Computed properties of CdHgZnSe3 (Imm2)

This crystal was derived from CdHgZnS3 (Imm2; itself made from CdS by substitution) by replacing S by Se.

Method
LDA: plane-wave DFT (VASP), gave the structure
HSE06: hybrid DFT (VASP), at the LDA geometry
PET-OMat-S: machine-learned potential, relaxed for itself
revTPSS: meta-GGA DFT (VASP), at the LDA geometry

Computing times, on virtual CPUs of a shared server
Method | k-points | One run
LDA (VASP) | 6×6×6 | 2.9 min on 1 CPU
revTPSS (VASP) | 6×6×6 | 18 min on 2 CPUs
HSE06 (VASP) | 4×4×4 | 7.9 min on 12 CPUs
PET-OMat-S | n/a | under 1 s on 1 CPU
One run is the wall time to compute the 6-atom cell from scratch, at fixed geometry with those k-points, plus any analysis of its bands, orbitals and charges, which differs between methods.

Spin-orbit coupling is left out of the properties listed below, though the crystal holds Hg.

Properties
Property | Method and value
Band gap (eV) | LDA gives 0.00, HSE06 gives 1.18, revTPSS gives 0.38
Formation energy (eV/atom) | LDA gives −0.446, PET-OMat-S gives −0.494
Volume per atom (Å³) | LDA gives 25.60, PET-OMat-S gives 27.97
Bulk modulus (GPa) | PET-OMat-S gives 47
Harmonic-mean electron mass (m_e) | revTPSS gives 0.044
Harmonic-mean hole mass (m_e) | revTPSS gives 0.11

It has no band gap in LDA.

Stability
At 0 K, LDA finds no imaginary vibration at the zone centre.

Structure
The crystal is orthorhombic (Imm2). Its primitive cell in POSCAR format:
CdHgZnSe3
1.0
0 0 -4.1548
0 -4.1491 0
-8.9112 2.0746 -2.0774
Se Zn Cd Hg
3 1 1 1
Direct
0.2616 0.2384 0.4768
0.5819 0.9181 0.8363
0.9063 0.5937 0.1874
0.3339 0.6661 0.3323
0.9946 0.0054 0.0108
0.6718 0.3282 0.6564

Zn has 4 Se at 2.44 to 2.45 Å; Cd has 4 Se at 2.60 Å; Hg has 4 Se at 2.62 Å.